Relaxed structures: Sc2Ni2Si

Films of Sc2Ni2Si with (010) faces were cut to different thicknesses. Each has the bulk's composition, and bare surfaces. Indices refer to the conventional cell of the ordered crystal (C2/c). The in-plane lattice was held at the bulk's, and all atoms relaxed.

Sc2Ni2Si (C2/c), relaxed in PBEsol:
{"group": "C2/c", "cell": {"a": 8.602, "b": 5.019, "c": 7.126, "beta": 103.95}, "sites": [["Ni", "8f", 0.1304, 0.368, 0.4985], ["Sc", "8f", 0.1508, 0.1406, 0.1507], ["Si", "4e", 0, 0.346, 0.75]]}

The (010) surface of Sc2Ni2Si (C2/c), 5.0 Å film, relaxed in r2SCAN:
20
Lattice="7.1749 0.0133 0 -2.0724 8.3822 0 0 0 17.0544" pbc="T T F"
Sc 1.822 2.744 6.639
Sc -0.307 5.644 6.639
Si 1.794 0.003 6.687
Ni -0.168 1.08 6.82
Ni 1.683 7.308 6.82
Sc 5.387 2.863 7.931
Sc 3.303 5.539 7.931
Ni 3.362 1.062 8.023
Ni 5.328 7.34 8.023
Si 5.381 0.01 8.092
Ni 2.776 3.143 9.031
Si 0.758 4.194 8.962
Ni -1.261 5.246 9.031
Sc 0.752 1.342 9.123
Sc 0.763 7.047 9.123
Ni 6.306 3.124 10.234
Ni 2.384 5.278 10.234
Sc 4.317 1.46 10.415
Si 4.345 4.201 10.368
Sc 4.373 6.942 10.415

The (010) surface of Sc2Ni2Si (C2/c), 5.0 Å film, relaxed in PBEsol:
20
Lattice="7.1258 0 0 -2.0737 8.3482 0 0 0 17.0544" pbc="T T F"
Si 1.781 0 6.67
Sc 1.8 2.74 6.655
Sc -0.311 5.608 6.655
Ni -0.175 1.081 6.835
Ni 1.664 7.267 6.835
Sc 5.345 2.846 7.937
Sc 3.27 5.502 7.937
Ni 3.334 1.063 8.01
Ni 5.281 7.286 8.01
Si 5.344 0 8.131
Si 0.745 4.174 8.924
Ni 2.755 3.112 9.044
Ni -1.266 5.237 9.044
Sc 0.744 1.328 9.117
Sc 0.745 7.02 9.117
Ni 6.264 3.093 10.219
Ni 2.351 5.255 10.219
Sc 4.289 1.434 10.399
Si 4.307 4.174 10.384
Sc 4.326 6.915 10.399

The (010) surface of Sc2Ni2Si (C2/c), 7.5 Å film, relaxed in r2SCAN:
30
Lattice="7.1749 0.0133 0 -2.0724 8.3822 0 0 0 19.5636" pbc="T T F"
Si 1.794 0.003 6.654
Sc 1.787 2.787 6.653
Sc -0.272 5.602 6.653
Ni -0.184 1.079 6.756
Ni 1.699 7.31 6.756
Ni 3.38 1.14 7.892
Ni 5.31 7.262 7.892
Si 5.381 0.01 8.046
Sc 5.421 2.893 7.964
Sc 3.269 5.509 7.964
Si 0.758 4.194 8.958
Sc 0.767 1.272 9.086
Ni 2.866 3.159 9.076
Ni 5.824 5.243 9.076
Sc 0.748 7.117 9.086
Sc 4.355 1.279 10.477
Ni -0.721 3.152 10.487
Ni 2.236 5.236 10.487
Sc 4.335 7.123 10.477
Si 4.345 4.201 10.605
Si 1.794 0.003 11.518
Sc 1.834 2.887 11.6
Sc -0.319 5.502 11.6
Ni -0.207 1.133 11.672
Ni 1.722 7.256 11.672
Ni 3.403 1.085 12.808
Ni 5.286 7.317 12.808
Si 5.381 0.01 12.91
Sc 5.375 2.794 12.91
Sc 3.315 5.608 12.91

The (010) surface of Sc2Ni2Si (C2/c), 7.5 Å film, relaxed in PBEsol:
30
Lattice="7.1258 0 0 -2.0737 8.3482 0 0 0 19.5636" pbc="T T F"
Si 1.781 0 6.653
Sc 1.769 2.784 6.68
Sc -0.28 5.565 6.68
Ni -0.189 1.08 6.774
Ni 1.678 7.268 6.774
Ni 3.352 1.134 7.901
Ni 5.262 7.214 7.901
Sc 5.376 2.874 7.982
Sc 3.239 5.475 7.982
Si 5.344 0 8.072
Si 0.745 4.174 8.945
Sc 0.758 1.263 9.09
Ni 2.842 3.134 9.086
Ni 5.773 5.214 9.086
Sc 0.731 7.085 9.09
Sc 4.321 1.263 10.473
Ni -0.721 3.134 10.478
Ni 2.211 5.214 10.478
Sc 4.294 7.085 10.473
Si 4.307 4.174 10.618
Si 1.781 0 11.491
Sc 1.813 2.874 11.582
Sc -0.324 5.475 11.582
Ni -0.21 1.134 11.663
Ni 1.7 7.214 11.663
Ni 3.374 1.08 12.789
Ni 5.241 7.268 12.789
Si 5.344 0 12.911
Sc 5.332 2.784 12.884
Sc 3.283 5.565 12.884

The (010) surface of Sc2Ni2Si (C2/c), 10.0 Å film, relaxed in r2SCAN:
40
Lattice="7.1749 0.0133 0 -2.0724 8.3822 0 0 0 22.0727" pbc="T T F"
Si 1.794 0.003 6.641
Sc 1.777 2.781 6.64
Sc -0.262 5.607 6.64
Ni -0.191 1.082 6.756
Ni 1.706 7.307 6.756
Ni 3.393 1.131 7.875
Ni 5.297 7.272 7.875
Sc 5.419 2.872 7.96
Sc 3.271 5.53 7.96
Si 5.381 0.01 8.064
Ni 2.857 3.17 9.021
Si 0.758 4.194 8.999
Ni 5.833 5.232 9.021
Sc 0.806 1.264 9.09
Sc 0.709 7.125 9.09
Ni -0.753 3.079 10.407
Ni 2.268 5.31 10.407
Sc 4.323 1.267 10.48
Sc 4.367 7.135 10.48
Si 4.345 4.201 10.55
Si 1.794 0.003 11.522
Sc 1.816 2.937 11.593
Sc -0.301 5.452 11.593
Ni 6.892 1.125 11.665
Ni 1.798 7.277 11.665
Sc 5.332 2.941 12.983
Sc 3.358 5.461 12.983
Si 5.381 0.01 13.074
Ni 3.282 1.035 13.052
Ni -1.767 7.354 13.052
Si 0.758 4.194 14.009
Sc 0.72 1.333 14.112
Sc 0.795 7.056 14.112
Ni 2.746 3.074 14.197
Ni -1.231 5.315 14.197
Ni 6.329 3.122 15.317
Ni 2.361 5.28 15.317
Sc 4.361 1.423 15.432
Si 4.345 4.201 15.431
Sc 4.329 6.979 15.432

The (010) surface of Sc2Ni2Si (C2/c), 10.0 Å film, relaxed in PBEsol:
40
Lattice="7.1258 0 0 -2.0737 8.3482 0 0 0 22.0727" pbc="T T F"
Si 1.781 0 6.651
Sc 1.754 2.777 6.674
Sc -0.265 5.571 6.674
Ni -0.197 1.08 6.787
Ni 1.687 7.269 6.787
Ni 3.366 1.129 7.893
Ni 5.249 7.219 7.893
Sc 5.376 2.851 7.987
Sc 3.239 5.497 7.987
Si 5.344 0 8.11
Ni 2.835 3.145 9.043
Si 0.745 4.174 8.984
Ni 5.78 5.203 9.043
Sc 0.798 1.252 9.102
Sc 0.691 7.096 9.102
Ni -0.75 3.066 10.412
Ni 2.239 5.282 10.412
Sc 4.292 1.254 10.49
Sc 4.323 7.094 10.49
Si 4.307 4.174 10.571
Si 1.781 0 11.502
Sc 1.797 2.92 11.583
Sc -0.308 5.428 11.583
Ni 6.839 1.108 11.661
Ni 1.776 7.24 11.661
Ni 3.254 1.029 13.03
Sc 5.29 2.922 12.971
Sc 3.324 5.427 12.971
Ni -1.765 7.319 13.03
Si 5.344 0 13.089
Si 0.745 4.174 13.963
Sc 0.713 1.323 14.086
Sc 0.777 7.025 14.086
Ni 2.723 3.045 14.18
Ni -1.233 5.303 14.18
Ni 6.286 3.094 15.286
Ni 2.329 5.254 15.286
Sc 4.335 1.397 15.398
Si 4.307 4.174 15.422
Sc 4.28 6.951 15.398
